Relaxed structures: Cs2Pt3S2Se2

A uniaxial stress strained Cs2Pt3S2Se2 along [100]. Positive strain is tensile. Indices refer to the conventional cell of the ordered crystal (Fmm2). The atoms and the rest of the lattice relaxed, so that the only stress is the imposed one.

Cs2Pt3S2Se2 (Fmm2), -3% uniaxial strain along [100], relaxed in PBEsol:
{"group": "Fmm2", "cell": {"a": 6.313, "b": 11.269, "c": 13.821}, "sites": [["Cs", "4a", 0, 0, 0.3458], ["Cs", "4a", 0, 0, 0.6463], ["Pt", "4a", 0, 0, 0.005], ["Pt", "8b", 0.25, 0.25, 0.0053], ["S", "8c", 0, 0.1643, 0.1086], ["Se", "8c", 0, 0.1646, 0.8875]]}

Cs2Pt3S2Se2 (Fmm2), -1.5% uniaxial strain along [100], relaxed in PBEsol:
{"group": "Fmm2", "cell": {"a": 6.41, "b": 11.174, "c": 13.756}, "sites": [["Cs", "4a", 0, 0, 0.3449], ["Cs", "4a", 0, 0, 0.6465], ["Pt", "4a", 0, 0, 0.0052], ["Pt", "8b", 0.25, 0.25, 0.0053], ["S", "8c", 0, 0.1661, 0.1089], ["Se", "8c", 0, 0.1664, 0.8875]]}

Cs2Pt3S2Se2 (Fmm2), +1.5% uniaxial strain along [100], relaxed in PBEsol:
{"group": "Fmm2", "cell": {"a": 6.606, "b": 11.013, "c": 13.653}, "sites": [["Cs", "4a", 0, 0, 0.3444], ["Cs", "4a", 0, 0, 0.646], ["Pt", "4a", 0, 0, 0.0054], ["Pt", "8b", 0.25, 0.25, 0.0053], ["S", "8c", 0, 0.1695, 0.109], ["Se", "8c", 0, 0.1698, 0.8879]]}

Cs2Pt3S2Se2 (Fmm2), +3% uniaxial strain along [100], relaxed in PBEsol:
{"group": "Fmm2", "cell": {"a": 6.703, "b": 10.937, "c": 13.612}, "sites": [["Cs", "4a", 0, 0, 0.3436], ["Cs", "4a", 0, 0, 0.646], ["Pt", "4a", 0, 0, 0.0056], ["Pt", "8b", 0.25, 0.25, 0.0052], ["S", "8c", 0, 0.1712, 0.109], ["Se", "8c", 0, 0.1715, 0.8882]]}

Cs2Pt3S2Se2 (Fmm2), +3% uniaxial strain along [100], other dimensions held, relaxed in PBEsol:
{"group": "Fmm2", "cell": {"a": 6.703, "b": 11.091, "c": 13.705}, "sites": [["Cs", "4a", 0, 0, 0.3448], ["Cs", "4a", 0, 0, 0.6449], ["Pt", "4a", 0, 0, 0.0053], ["Pt", "8b", 0.25, 0.25, 0.0052], ["S", "8c", 0, 0.17, 0.1076], ["Se", "8c", 0, 0.1703, 0.8897]]}
